Relaxed structures: Zr2InN

In Zr2InN, one N atom in 8 was replaced by C, O or P. All runs used one cell of 32 atoms, in which the atoms and the lattice relaxed.

Zr2InN (P21/m), relaxed in r2SCAN:
{"group": "P2_1/m", "cell": {"a": 3.26, "b": 4.643, "c": 9.253, "beta": 100.13}, "sites": [["In", "2e", 0.4535, 0.25, 0.9076], ["N", "2e", 0.297, 0.75, 0.594], ["Zr", "2e", 0.1168, 0.25, 0.2332], ["Zr", "2e", 0.2878, 0.25, 0.5756]]}

Zr2InN (P21/m), relaxed in PBEsol:
{"group": "P2_1/m", "cell": {"a": 3.229, "b": 4.609, "c": 9.164, "beta": 100.14}, "sites": [["In", "2e", 0.4535, 0.25, 0.9071], ["N", "2e", 0.2976, 0.75, 0.5951], ["Zr", "2e", 0.1165, 0.25, 0.2327], ["Zr", "2e", 0.2876, 0.25, 0.5752]]}

Zr2InN (P21/m), relaxed in HSE06:
{"group": "P2_1/m", "cell": {"a": 3.241, "b": 4.64, "c": 9.225, "beta": 100.11}, "sites": [["In", "2e", 0.4532, 0.25, 0.9067], ["N", "2e", 0.2971, 0.75, 0.594], ["Zr", "2e", 0.1174, 0.25, 0.2345], ["Zr", "2e", 0.2873, 0.25, 0.5746]]}

Zr2InN (P21/m), relaxed in HISS:
{"group": "P2_1/m", "cell": {"a": 3.244, "b": 4.618, "c": 9.209, "beta": 100.12}, "sites": [["In", "2e", 0.4533, 0.25, 0.9074], ["N", "2e", 0.2967, 0.75, 0.5935], ["Zr", "2e", 0.1171, 0.25, 0.2338], ["Zr", "2e", 0.2873, 0.25, 0.5748]]}

C substituting for N in Zr2InN (P21/m), 1 in 8, relaxed in r2SCAN:
32
Lattice="-6.5505 0.0002 4.634 -6.5505 0.0002 -4.634 4.9132 -9.1271 0" pbc="T T T"
In -3.274 -8.287 -3.478
Zr -3.275 -5.244 -3.477
N -4.916 -3.701 -3.476
Zr -6.551 -2.121 -3.473
Zr -4.931 -7.011 -1.159
Zr -1.619 -7.011 -1.159
Zr 1.647 -6.997 -1.159
C -3.275 -5.451 -1.159
N -6.555 -5.418 -1.159
N 0.003 -5.42 -1.159
Zr -8.193 -3.868 -1.159
Zr -4.923 -3.875 -1.159
Zr -1.628 -3.874 -1.159
In -8.194 -0.841 -1.159
In -4.907 -0.842 -1.159
In -1.639 -0.842 -1.159
In -6.551 -8.29 1.157
In -3.274 -8.287 1.161
In -0.001 -8.291 1.16
Zr -6.55 -5.245 1.158
Zr -3.275 -5.244 1.16
Zr 0 -5.245 1.159
N -8.184 -3.702 1.158
N -4.916 -3.701 1.159
N -1.633 -3.703 1.159
Zr -9.826 -2.13 1.161
Zr -6.551 -2.121 1.156
Zr -3.275 -2.13 1.156
Zr -1.645 -6.995 3.476
N -3.274 -5.415 3.476
Zr -4.908 -3.873 3.476
In -4.912 -0.848 3.476

C substituting for N in Zr2InN (P21/m), 1 in 8, relaxed in PBEsol:
32
Lattice="-6.483 0 4.6054 -6.483 0 -4.6054 4.8623 -9.0343 0" pbc="T T T"
In -3.241 -8.198 -3.455
Zr -3.241 -5.188 -3.456
N -4.864 -3.655 -3.455
Zr -6.483 -2.097 -3.452
Zr -4.883 -6.946 -1.151
Zr -1.6 -6.946 -1.151
Zr 1.629 -6.93 -1.151
N -6.487 -5.375 -1.151
C -3.241 -5.4 -1.151
N 0.003 -5.376 -1.151
Zr -8.107 -3.835 -1.151
Zr -4.874 -3.835 -1.151
Zr -1.61 -3.833 -1.151
In -8.106 -0.838 -1.151
In -4.856 -0.837 -1.151
In -1.623 -0.834 -1.151
Zr -6.483 -2.097 1.149
In -6.484 -8.203 1.15
In -3.241 -8.198 1.152
In -0.001 -8.203 1.153
Zr -6.483 -5.19 1.151
Zr -3.241 -5.188 1.154
Zr 0 -5.19 1.151
N -8.101 -3.656 1.151
N -4.864 -3.655 1.152
N -1.618 -3.656 1.152
Zr -9.724 -2.105 1.152
Zr -3.241 -2.105 1.151
Zr -1.628 -6.928 3.454
N -3.241 -5.373 3.454
Zr -4.859 -3.838 3.454
In -4.863 -0.844 3.454

C substituting for N in Zr2InN (P21/m), 1 in 8, relaxed in HSE06:
32
Lattice="-6.5202 0.0004 4.622 -6.5202 0.0004 -4.622 4.8907 -9.1057 0" pbc="T T T"
In -3.259 -8.264 -3.469
Zr -3.26 -5.22 -3.465
N -4.893 -3.692 -3.467
Zr -6.521 -2.125 -3.465
Zr -4.91 -6.985 -1.155
Zr -1.61 -6.985 -1.155
Zr 1.641 -6.973 -1.155
N -6.525 -5.404 -1.155
C -3.26 -5.436 -1.155
N 0.003 -5.406 -1.155
Zr -8.155 -3.87 -1.155
Zr -4.9 -3.874 -1.155
Zr -1.621 -3.873 -1.155
In -8.155 -0.847 -1.155
In -4.883 -0.846 -1.155
In -1.632 -0.847 -1.155
In -6.521 -8.266 1.154
In -3.259 -8.264 1.158
In -0.001 -8.267 1.157
Zr -6.519 -5.219 1.155
Zr -3.26 -5.22 1.154
Zr 0.001 -5.219 1.156
N -8.147 -3.694 1.155
N -4.893 -3.692 1.156
N -1.626 -3.694 1.156
Zr -9.78 -2.135 1.157
Zr -6.521 -2.125 1.154
Zr -3.26 -2.135 1.154
Zr -1.639 -6.971 3.466
N -3.259 -5.399 3.466
Zr -4.884 -3.876 3.466
In -4.889 -0.854 3.466

C substituting for N in Zr2InN (P21/m), 1 in 8, relaxed in HISS:
32
Lattice="-6.5247 0.0001 4.597 -6.5247 0.0001 -4.597 4.8936 -9.0913 0" pbc="T T T"
In -3.261 -8.259 -3.451
Zr -3.262 -5.215 -3.447
N -4.898 -3.691 -3.449
Zr -6.525 -2.114 -3.447
Zr -4.91 -6.979 -1.149
Zr -1.614 -6.978 -1.149
Zr 1.642 -6.971 -1.149
N -6.53 -5.39 -1.149
C -3.262 -5.426 -1.149
N 0.002 -5.392 -1.149
Zr -8.162 -3.861 -1.149
Zr -4.901 -3.868 -1.149
Zr -1.625 -3.868 -1.149
In -8.162 -0.837 -1.149
In -4.887 -0.837 -1.149
In -1.634 -0.839 -1.149
In -6.526 -8.261 1.148
Zr -6.524 -5.214 1.149
Zr -3.262 -5.215 1.149
Zr 0.001 -5.214 1.149
N -8.151 -3.694 1.148
Zr -6.525 -2.114 1.148
Zr -3.262 -2.125 1.147
In -3.261 -8.259 1.153
In -0.001 -8.261 1.15
N -4.898 -3.691 1.151
N -1.626 -3.694 1.151
Zr -9.787 -2.125 1.152
Zr -1.641 -6.969 3.448
N -3.261 -5.386 3.448
Zr -4.887 -3.867 3.448
In -4.891 -0.844 3.448

O substituting for N in Zr2InN (P21/m), 1 in 8, relaxed in r2SCAN:
32
Lattice="-6.5129 -0.002 4.642 -6.5129 -0.002 -4.642 4.8819 -9.1099 0" pbc="T T T"
In -3.26 -8.261 -3.472
Zr -3.258 -5.253 -3.516
N -4.874 -3.706 -3.48
Zr -6.515 -2.136 -3.482
Zr -4.904 -7.01 -1.16
Zr -1.608 -7.015 -1.16
Zr 1.616 -6.995 -1.16
N -6.514 -5.42 -1.16
O -3.256 -5.371 -1.16
N -0.004 -5.418 -1.16
Zr -8.132 -3.874 -1.16
Zr -4.916 -3.839 -1.16
Zr -1.598 -3.835 -1.16
In -8.145 -0.854 -1.16
In -4.898 -0.839 -1.16
In -1.617 -0.828 -1.16
In -6.509 -8.271 1.158
In -3.26 -8.261 1.151
In 0.004 -8.269 1.163
Zr -3.258 -5.253 1.195
Zr -6.514 -5.249 1.16
Zr -0.001 -5.247 1.161
N -8.154 -3.706 1.163
N -4.874 -3.706 1.159
N -1.641 -3.704 1.158
Zr -9.771 -2.123 1.169
Zr -6.515 -2.136 1.161
Zr -3.258 -2.121 1.152
Zr -1.62 -6.999 3.481
N -3.259 -5.408 3.481
Zr -4.898 -3.868 3.481
In -4.89 -0.848 3.481

O substituting for N in Zr2InN (P21/m), 1 in 8, relaxed in PBEsol:
32
Lattice="-6.4544 -0.0015 4.6107 -6.4544 -0.0015 -4.6107 4.8386 -9.0154 0" pbc="T T T"
In -3.23 -8.172 -3.45
Zr -3.228 -5.189 -3.488
N -4.837 -3.655 -3.457
Zr -6.456 -2.106 -3.459
Zr -4.858 -6.937 -1.153
Zr -1.596 -6.941 -1.153
Zr 1.604 -6.926 -1.153
N -6.457 -5.371 -1.153
N 0 -5.369 -1.153
O -3.227 -5.341 -1.153
Zr -8.063 -3.836 -1.153
Zr -4.865 -3.812 -1.153
Zr -1.591 -3.81 -1.153
In -8.074 -0.845 -1.153
In -4.852 -0.834 -1.153
In -1.604 -0.826 -1.153
In -3.23 -8.172 1.145
Zr -3.228 -2.096 1.142
In -6.452 -8.18 1.151
In 0.002 -8.179 1.154
Zr -6.455 -5.19 1.152
Zr -3.228 -5.189 1.182
Zr -0.001 -5.188 1.153
N -8.074 -3.655 1.153
N -4.837 -3.655 1.152
N -1.619 -3.654 1.152
Zr -9.683 -2.097 1.163
Zr -6.456 -2.106 1.154
Zr -1.607 -6.929 3.458
N -3.229 -5.363 3.458
Zr -4.849 -3.831 3.458
In -4.841 -0.841 3.458

O substituting for N in Zr2InN (P21/m), 1 in 8, relaxed in HSE06:
32
Lattice="-6.4789 -0.0014 4.6409 -6.4789 -0.0014 -4.6409 4.8573 -9.0769 0" pbc="T T T"
In -3.244 -8.221 -3.47
Zr -3.241 -5.222 -3.518
N -4.849 -3.691 -3.479
Zr -6.48 -2.141 -3.482
Zr -4.879 -6.97 -1.16
Zr -1.599 -6.977 -1.16
Zr 1.607 -6.959 -1.16
N -6.48 -5.4 -1.16
N -0.003 -5.398 -1.16
O -3.238 -5.35 -1.16
Zr -8.088 -3.869 -1.16
Zr -4.89 -3.836 -1.16
Zr -1.588 -3.831 -1.16
In -8.101 -0.858 -1.16
In -4.872 -0.845 -1.16
In -1.607 -0.831 -1.16
In -3.244 -8.221 1.15
Zr -3.24 -2.124 1.15
In -6.476 -8.232 1.158
In 0.003 -8.231 1.162
Zr -6.48 -5.219 1.16
Zr -3.241 -5.222 1.197
Zr -0.001 -5.217 1.16
N -8.111 -3.692 1.163
N -4.849 -3.691 1.159
N -1.632 -3.691 1.158
Zr -9.719 -2.125 1.17
Zr -6.48 -2.141 1.161
Zr -1.611 -6.962 3.481
N -3.241 -5.388 3.481
Zr -4.873 -3.864 3.481
In -4.865 -0.854 3.481

O substituting for N in Zr2InN (P21/m), 1 in 8, relaxed in HISS:
32
Lattice="-6.4821 -0.0012 4.6159 -6.4821 -0.0012 -4.6159 4.8598 -9.07 0" pbc="T T T"
Zr -3.242 -5.224 -3.499
N -4.845 -3.694 -3.461
Zr -6.483 -2.134 -3.462
In -3.246 -8.221 -3.45
Zr -4.883 -6.971 -1.154
Zr -1.598 -6.98 -1.154
Zr 1.607 -6.96 -1.154
N -6.483 -5.393 -1.154
N -0.005 -5.392 -1.154
O -3.238 -5.331 -1.154
Zr -8.09 -3.865 -1.154
Zr -4.897 -3.825 -1.154
Zr -1.584 -3.82 -1.154
In -8.101 -0.853 -1.154
In -4.875 -0.838 -1.154
In -1.605 -0.824 -1.154
In -3.246 -8.221 1.142
Zr -3.242 -2.115 1.146
In -6.478 -8.232 1.151
In 0.004 -8.23 1.157
Zr -6.483 -5.216 1.154
Zr -3.242 -5.224 1.191
Zr -0.001 -5.215 1.154
N -8.12 -3.696 1.157
N -4.845 -3.694 1.153
N -1.638 -3.694 1.151
Zr -9.724 -2.116 1.162
Zr -6.483 -2.134 1.154
Zr -1.611 -6.963 3.462
N -3.243 -5.377 3.462
Zr -4.879 -3.861 3.462
In -4.871 -0.847 3.462

P substituting for N in Zr2InN (P21/m), 1 in 8, relaxed in r2SCAN:
32
Lattice="-6.6011 0.0002 4.7072 -6.6011 0.0002 -4.7072 4.9511 -9.122 0" pbc="T T T"
Zr -3.301 -5.185 -3.648
In -3.302 -8.254 -3.533
N -4.971 -3.684 -3.535
Zr -6.603 -2.116 -3.51
Zr -5.133 -7.154 -1.177
Zr -1.466 -7.156 -1.177
Zr 1.678 -6.989 -1.177
P -3.296 -5.554 -1.177
N -6.629 -5.419 -1.177
N 0.024 -5.415 -1.177
Zr -8.248 -3.845 -1.177
Zr -5.056 -3.83 -1.177
Zr -1.543 -3.82 -1.177
In -4.901 -0.852 -1.177
In -8.251 -0.828 -1.177
In -1.648 -0.819 -1.177
In -6.599 -8.304 1.175
In -3.302 -8.254 1.18
In 0.002 -8.304 1.179
Zr -6.601 -5.243 1.176
Zr 0 -5.243 1.177
N -8.231 -3.685 1.174
N -4.971 -3.684 1.181
N -1.63 -3.685 1.18
Zr -9.9 -2.111 1.16
Zr -6.603 -2.116 1.156
Zr -3.299 -2.111 1.194
Zr -3.301 -5.185 1.295
Zr -1.676 -6.993 3.53
N -3.299 -5.394 3.53
Zr -4.956 -3.853 3.53
In -5.002 -0.863 3.53

P substituting for N in Zr2InN (P21/m), 1 in 8, relaxed in PBEsol:
32
Lattice="-6.5393 0.0005 4.6719 -6.5393 0.0005 -4.6719 4.9052 -9.0345 0" pbc="T T T"
Zr -3.27 -5.131 -3.619
In -3.271 -8.164 -3.498
N -4.923 -3.637 -3.509
Zr -6.541 -2.087 -3.484
Zr -5.092 -7.089 -1.168
Zr -1.445 -7.092 -1.168
Zr 1.665 -6.928 -1.168
P -3.265 -5.508 -1.168
N -6.57 -5.378 -1.168
N 0.027 -5.376 -1.168
Zr -8.171 -3.818 -1.168
Zr -5.007 -3.794 -1.168
Zr -1.53 -3.782 -1.168
In -8.178 -0.829 -1.168
In -4.853 -0.847 -1.168
In -1.633 -0.809 -1.168
Zr -6.541 -2.087 1.148
In -6.539 -8.221 1.165
In -3.271 -8.164 1.162
In 0 -8.222 1.171
Zr -6.539 -5.187 1.168
Zr 0 -5.188 1.168
N -8.156 -3.638 1.163
N -4.923 -3.637 1.173
N -1.616 -3.639 1.173
Zr -9.806 -2.09 1.158
Zr -3.267 -2.09 1.178
Zr -3.27 -5.131 1.283
Zr -1.664 -6.931 3.504
N -3.269 -5.354 3.504
Zr -4.909 -3.824 3.504
In -4.949 -0.864 3.504

P substituting for N in Zr2InN (P21/m), 1 in 8, relaxed in HSE06:
32
Lattice="-6.5649 0.0006 4.704 -6.5649 0.0006 -4.704 4.9245 -9.0956 0" pbc="T T T"
Zr -3.283 -5.159 -3.643
In -3.285 -8.22 -3.53
N -4.944 -3.672 -3.533
Zr -6.566 -2.123 -3.512
Zr -5.111 -7.122 -1.176
Zr -1.452 -7.124 -1.176
Zr 1.672 -6.957 -1.176
P -3.279 -5.538 -1.176
N -6.594 -5.402 -1.176
N 0.024 -5.4 -1.176
Zr -8.203 -3.847 -1.176
Zr -5.028 -3.825 -1.176
Zr -1.534 -3.817 -1.176
In -4.879 -0.856 -1.176
In -8.203 -0.834 -1.176
In -1.641 -0.822 -1.176
In -6.564 -8.27 1.174
In 0.001 -8.271 1.178
In -3.285 -8.22 1.178
Zr -6.564 -5.217 1.176
Zr 0.001 -5.218 1.176
N -8.185 -3.673 1.173
N -4.944 -3.672 1.181
N -1.62 -3.673 1.179
Zr -9.845 -2.117 1.162
Zr -6.566 -2.123 1.16
Zr -3.28 -2.118 1.19
Zr -3.283 -5.159 1.291
Zr -1.671 -6.962 3.528
N -3.28 -5.378 3.528
Zr -4.928 -3.855 3.528
In -4.966 -0.869 3.528

P substituting for N in Zr2InN (P21/m), 1 in 8, relaxed in HISS:
32
Lattice="-6.5642 0.0004 4.685 -6.5642 0.0004 -4.685 4.9237 -9.0784 0" pbc="T T T"
Zr -3.282 -5.154 -3.629
In -3.285 -8.214 -3.519
N -4.946 -3.67 -3.519
Zr -6.566 -2.115 -3.496
Zr -5.103 -7.112 -1.171
Zr -1.46 -7.112 -1.171
Zr 1.67 -6.949 -1.171
P -3.279 -5.524 -1.171
N -6.591 -5.387 -1.171
N 0.021 -5.384 -1.171
Zr -8.203 -3.833 -1.171
Zr -5.026 -3.817 -1.171
Zr -1.537 -3.81 -1.171
In -8.2 -0.823 -1.171
In -4.878 -0.848 -1.171
In -1.64 -0.817 -1.171
In -6.563 -8.262 1.17
In 0.001 -8.262 1.173
In -3.285 -8.214 1.176
Zr -6.563 -5.212 1.17
Zr 0.001 -5.213 1.172
N -8.182 -3.671 1.169
N -4.946 -3.67 1.176
N -1.617 -3.672 1.174
Zr -9.844 -2.106 1.153
Zr -6.566 -2.115 1.154
Zr -3.28 -2.106 1.19
Zr -3.282 -5.154 1.286
Zr -1.669 -6.955 3.514
N -3.28 -5.362 3.514
Zr -4.928 -3.843 3.514
In -4.971 -0.858 3.514
